Relaxed structures: BiSCl

In BiSCl, a fraction x of the Cl atoms was replaced by I. Every composition used one cell of 12 atoms with 4 of these sites, and the atoms and the lattice relaxed.

BiSCl (P3m1), relaxed in r2SCAN+D3(BJ) (our DFT code):
{"group": "P3m1", "cell": {"a": 4.019, "c": 6.037}, "sites": [["Bi", "1b", "1/3", "2/3", 0.0061], ["Cl", "1a", 0, 0, 0.2996], ["S", "1c", "2/3", "1/3", 0.7721]]}

BiSCl (P3m1), relaxed in LDA (CP2K):
{"group": "P3m1", "cell": {"a": 3.973, "c": 5.716}, "sites": [["Bi", "1a", 0, 0, 0.0065], ["Cl", "1c", "2/3", "1/3", 0.3167], ["S", "1b", "1/3", "2/3", 0.7547]]}

Bi4S4ICl3 (P3m1), relaxed in rVV10 (our DFT code):
{"group": "P3m1", "cell": {"a": 8.207, "c": 6.185}, "sites": [["Bi", "1a", 0, 0, 0.0199], ["Bi", "3d", 0.5021, 0.0042, 0.9938], ["Cl", "3d", 0.3472, 0.1736, 0.2927], ["I", "1b", "1/3", "2/3", 0.3512], ["S", "1c", "2/3", "1/3", 0.7573], ["S", "3d", 0.161, 0.3221, 0.7744]]}

Bi4S4ICl3 (P3m1), relaxed in HSE06+D3(BJ) (our DFT code):
{"group": "P3m1", "cell": {"a": 8.019, "c": 6.069}, "sites": [["Bi", "1c", "2/3", "1/3", 0.9789], ["Bi", "3d", 0.1688, 0.3376, 0.0063], ["Cl", "3d", 0.0164, 0.5082, 0.7092], ["I", "1a", 0, 0, 0.6515], ["S", "1b", "1/3", "2/3", 0.2409], ["S", "3d", 0.3462, 0.1731, 0.2237]]}

Bi2S2ICl (Pm), relaxed in r2SCAN+D3(BJ) (our DFT code):
{"group": "Pm", "cell": {"a": 6.511, "b": 4.088, "c": 7.024, "beta": 91.0}, "sites": [["Bi", "1a", 0.0089, 0, 0.0015], ["Bi", "1b", 0.9994, 0.5, 0.497], ["Cl", "1a", 0.7336, 0, 0.326], ["I", "1b", 0.669, 0.5, 0.8365], ["S", "1a", 0.2127, 0, 0.6652], ["S", "1b", 0.2208, 0.5, 0.1737]]}

Bi2S2ICl (Pm), relaxed in rVV10 (our DFT code):
{"group": "Pm", "cell": {"a": 6.39, "b": 4.146, "c": 7.126, "beta": 91.09}, "sites": [["Bi", "1a", 0.0124, 0, 0.0022], ["Bi", "1b", 0.9977, 0.5, 0.4963], ["Cl", "1a", 0.7225, 0, 0.3245], ["I", "1b", 0.6597, 0.5, 0.8373], ["S", "1a", 0.2203, 0, 0.6641], ["S", "1b", 0.2317, 0.5, 0.1756]]}

Bi2S2ICl (Pm), relaxed in HSE06+D3(BJ) (our DFT code):
{"group": "Pm", "cell": {"a": 6.258, "b": 4.044, "c": 6.951, "beta": 91.16}, "sites": [["Bi", "1a", 0.0127, 0, 0.0022], ["Bi", "1b", 0.9968, 0.5, 0.4961], ["Cl", "1a", 0.7223, 0, 0.3237], ["I", "1b", 0.6624, 0.5, 0.8378], ["S", "1a", 0.219, 0, 0.6638], ["S", "1b", 0.2311, 0.5, 0.1764]]}

Bi2S2ICl (Pm), relaxed in LDA (CP2K):
{"group": "Pm", "cell": {"a": 6.22, "b": 4.04, "c": 6.939, "beta": 91.05}, "sites": [["Bi", "1a", 0.0099, 0, 0.0021], ["Bi", "1b", 0.9967, 0.5, 0.4967], ["Cl", "1a", 0.7192, 0, 0.3249], ["I", "1b", 0.6568, 0.5, 0.837], ["S", "1a", 0.2258, 0, 0.6646], ["S", "1b", 0.236, 0.5, 0.1746]]}

Bi4S4I3Cl (P3m1), relaxed in rVV10 (our DFT code):
{"group": "P3m1", "cell": {"a": 8.329, "c": 6.494}, "sites": [["Bi", "1b", "1/3", "2/3", 0.9844], ["Bi", "3d", 0.3353, 0.1677, 0.9909], ["Cl", "1c", "2/3", "1/3", 0.2633], ["I", "3d", 0.1679, 0.3357, 0.3304], ["S", "1a", 0, 0, 0.7797], ["S", "3d", 0.5011, 0.0022, 0.7732]]}

Bi4S4I3Cl (P3m1), relaxed in HSE06+D3(BJ) (our DFT code):
{"group": "P3m1", "cell": {"a": 8.111, "c": 6.356}, "sites": [["Bi", "1a", 0, 0, 0.0159], ["Bi", "3d", 0.002, 0.501, 0.0084], ["Cl", "1b", "1/3", "2/3", 0.735], ["I", "3d", 0.3307, 0.1653, 0.6716], ["S", "1c", "2/3", "1/3", 0.219], ["S", "3d", 0.1679, 0.3359, 0.2263]]}

BiSI (P3m1), relaxed in r2SCAN+D3(BJ) (our DFT code):
{"group": "P3m1", "cell": {"a": 4.144, "c": 6.619}, "sites": [["Bi", "1a", 0, 0, 0.0156], ["I", "1c", "2/3", "1/3", 0.6888], ["S", "1b", "1/3", "2/3", 0.2178]]}

BiSI (P3m1), relaxed in HSE06+D3(BJ) (our DFT code):
{"group": "P3m1", "cell": {"a": 4.087, "c": 6.389}, "sites": [["Bi", "1a", 0, 0, 0.984], ["I", "1c", "2/3", "1/3", 0.3196], ["S", "1b", "1/3", "2/3", 0.7742]]}
